Relaxed structures: KNbO3

In KNbO3, every O atom was replaced by S or Se. Each began in the structure of KNbO3, and the atoms and the lattice relaxed within its symmetry.

KNbO3 (Amm2), relaxed in PBEsol (ABINIT):
{"group": "Amm2", "cell": {"a": 3.961, "b": 5.68, "c": 5.698}, "sites": [["K", "2a", 0, 0, 0.0043], ["Nb", "2b", 0.5, 0, 0.5166], ["O", "2a", 0, 0, 0.4838], ["O", "4e", 0.5, 0.248, 0.7361]]}

KNbO3 (Amm2), relaxed in LDA (GPAW):
{"group": "Amm2", "cell": {"a": 3.909, "b": 5.611, "c": 5.633}, "sites": [["K", "2a", 0, 0, 0.0056], ["Nb", "2b", 0.5, 0, 0.5185], ["O", "2a", 0, 0, 0.4819], ["O", "4e", 0.5, 0.2479, 0.7355]]}

KNbO3 (Amm2), relaxed in vdW-DF3-opt1 (Quantum ESPRESSO):
{"group": "Amm2", "cell": {"a": 3.972, "b": 5.683, "c": 5.698}, "sites": [["K", "2a", 0, 0, 0.0032], ["Nb", "2b", 0.5, 0, 0.5153], ["O", "2a", 0, 0, 0.4846], ["O", "4e", 0.5, 0.2487, 0.737]]}

KNbS3 (Amm2), relaxed in LDA (GPAW):
{"group": "Amm2", "cell": {"a": 4.601, "b": 6.802, "c": 7.038}, "sites": [["K", "2a", 0, 0, 0.9932], ["Nb", "2b", 0.5, 0, 0.5468], ["S", "2a", 0, 0, 0.4447], ["S", "4e", 0.5, 0.2466, 0.2461]]}

KNbS3 (Amm2), relaxed in vdW-DF3-opt1 (Quantum ESPRESSO):
{"group": "Amm2", "cell": {"a": 4.628, "b": 6.922, "c": 7.217}, "sites": [["K", "2a", 0, 0, 0.9947], ["Nb", "2b", 0.5, 0, 0.5495], ["S", "2a", 0, 0, 0.4467], ["S", "4e", 0.5, 0.2478, 0.243]]}
